Relaxed structures: Pt3Fe

One point defect at a time was put into Pt3Fe: Fe vacancy; Pt vacancy (site 2 of 2); N interstitial. The perfect cell has 32 atoms. Its lattice was held, and the atoms relaxed.

A neutral Fe vacancy in Pt3Fe (P4/mmm), 32-atom cell, spin-polarized, relaxed in PBE:
{"group": "I4/mmm", "cell": {"a": 7.843, "c": 15.513}, "sites": [["Fe", "2b", 0, 0, 0.5], ["Fe", "4c", 0, 0.5, 0], ["Fe", "4d", 0, 0.5, 0.25], ["Fe", "4e", 0, 0, 0.2485], ["Pt", "8f", 0.25, 0.25, 0.25], ["Pt", "8h", 0.2488, 0.2488, 0], ["Pt", "16n", 0, 0.2486, 0.1244], ["Pt", "16n", 0, 0.2507, 0.3753]]}

A neutral Pt vacancy (site 2 of 2) in Pt3Fe (P4/mmm), 32-atom cell, spin-polarized, relaxed in PBE:
{"group": "I4/mmm", "cell": {"a": 7.843, "c": 15.513}, "sites": [["Fe", "8f", 0.25, 0.25, 0.25], ["Fe", "8h", 0.2451, 0.2451, 0.5], ["Pt", "2a", 0, 0, 0], ["Pt", "4c", 0, 0.5, 0], ["Pt", "4d", 0, 0.5, 0.25], ["Pt", "4e", 0, 0, 0.2512], ["Pt", "16n", 0, 0.2456, 0.378], ["Pt", "16n", 0, 0.2508, 0.1248]]}

A neutral N interstitial in Pt3Fe (P4/mmm), 32-atom cell, spin-polarized, relaxed in PBE:
{"group": "I4/mmm", "cell": {"a": 7.843, "c": 15.513}, "sites": [["Fe", "4e", 0, 0, 0.126], ["Fe", "4e", 0, 0, 0.3725], ["Fe", "8g", 0, 0.5, 0.1276], ["N", "2b", 0, 0, 0.5], ["Pt", "8i", 0, 0.2461, 0], ["Pt", "8j", 0, 0.2663, 0.5], ["Pt", "16m", 0.2473, 0.2473, 0.1258], ["Pt", "16n", 0, 0.25, 0.2508]]}
